Relaxed structures: PdIn

Hydrostatic pressure was applied to PdIn. The atoms and the lattice relaxed at each pressure.

PdIn (Pm-3m), at 3 GPa, relaxed in PBEsol (VASP):
{"group": "Pm-3m", "cell": {"a": 3.226}, "sites": [["In", "1a", 0, 0, 0], ["Pd", "1b", 0.5, 0.5, 0.5]]}

PdIn (Pm-3m), at 3 GPa, relaxed in PBE (ABINIT):
{"group": "Pm-3m", "cell": {"a": 3.281}, "sites": [["In", "1a", 0, 0, 0], ["Pd", "1b", 0.5, 0.5, 0.5]]}

PdIn (Pm-3m), at 3 GPa, relaxed in r2SCAN (GPAW):
{"group": "Pm-3m", "cell": {"a": 3.248}, "sites": [["In", "1a", 0, 0, 0], ["Pd", "1b", 0.5, 0.5, 0.5]]}

PdIn (Pm-3m), at 6 GPa, relaxed in PBEsol (VASP):
{"group": "Pm-3m", "cell": {"a": 3.206}, "sites": [["In", "1a", 0, 0, 0], ["Pd", "1b", 0.5, 0.5, 0.5]]}

PdIn (Pm-3m), at 6 GPa, relaxed in PBE (ABINIT):
{"group": "Pm-3m", "cell": {"a": 3.258}, "sites": [["In", "1a", 0, 0, 0], ["Pd", "1b", 0.5, 0.5, 0.5]]}

PdIn (Pm-3m), at 6 GPa, relaxed in r2SCAN (GPAW):
{"group": "Pm-3m", "cell": {"a": 3.227}, "sites": [["In", "1a", 0, 0, 0], ["Pd", "1b", 0.5, 0.5, 0.5]]}

PdIn (Pm-3m), at 9 GPa, relaxed in PBEsol (VASP):
{"group": "Pm-3m", "cell": {"a": 3.188}, "sites": [["In", "1a", 0, 0, 0], ["Pd", "1b", 0.5, 0.5, 0.5]]}

PdIn (Pm-3m), at 9 GPa, relaxed in PBE (ABINIT):
{"group": "Pm-3m", "cell": {"a": 3.236}, "sites": [["In", "1a", 0, 0, 0], ["Pd", "1b", 0.5, 0.5, 0.5]]}

PdIn (Pm-3m), at 9 GPa, relaxed in r2SCAN (GPAW):
{"group": "Pm-3m", "cell": {"a": 3.208}, "sites": [["In", "1a", 0, 0, 0], ["Pd", "1b", 0.5, 0.5, 0.5]]}
